Crystal record: Hf2Ge2PI (P4mm)

This crystal was built from Hf2Si2PCl (P4mm; itself made from HfSiS by substitution) by replacing Cl by I, then replacing Si by Ge.

PBE: plane-wave DFT (our DFT code), gave the structure
PET-OMat-S: machine-learned potential, relaxed for itself
r2SCAN: meta-GGA DFT (our DFT code), relaxed for itself
optB86b-vdW: plane-wave DFT (VASP), relaxed for itself

Computing times, on virtual CPUs of a shared Intel Xeon (Granite Rapids) server
Method | k-points | One run
PBE (our DFT code) | 10×10×4 | 2.3 min on 1 CPU
optB86b-vdW (VASP) | 10×10×4 | not given
r2SCAN (our DFT code) | 10×10×4 | 2 min on 1 CPU
PET-OMat-S | n/a | under 1 s on 1 CPU
One run is the wall time to compute the 6-atom cell from scratch, at fixed geometry with those k-points, plus any analysis of its bands, orbitals and charges, which differs between methods.

The density of states is a broadened average over interpolated bands, and can be 20% or more from the value at the Fermi level itself. The orbitals' densities at the program's own Fermi level add up to more than the PBE density of states. Two such values in three are over 10% too low, and some by half. PBE: This metal's shear constants change too much with the k-mesh or smearing to give. The formation energy's elemental references include the I2 molecule and orthorhombic P.

The crystal is tetragonal, P4mm (No. 99), with a = 3.678 Å, c = 9.166 Å. Its sites are Ge 2c (0, 1/2, 0.992); P 1a (0, 0, 0.662); I 1b (1/2, 1/2, 0.382); Hf 1a (0, 0, 0.221), 1b (1/2, 1/2, 0.751).

At 0 K, PBE finds no imaginary vibration at the zone centre.

Formation energy (eV/atom): PBE gives −0.531, PET-OMat-S gives −0.529, r2SCAN gives −0.603
Volume per atom (Å³): PBE gives 20.67, PET-OMat-S gives 20.08, r2SCAN gives 20.71, optB86b-vdW gives 19.96
Bulk modulus (GPa): PBE gives 57, PET-OMat-S gives 81
Density of states at E_F (states/eV per atom): PBE gives 0.16, r2SCAN gives 0.14, optB86b-vdW gives 0.21
Highest phonon at Γ (cm⁻¹): PBE gives 227, PET-OMat-S gives 221

It has no band gap in PBE. With 13×13×5 k-points in place of 10×10×4, PBE gives a density of states at E_F of 0.22 states/eV per atom.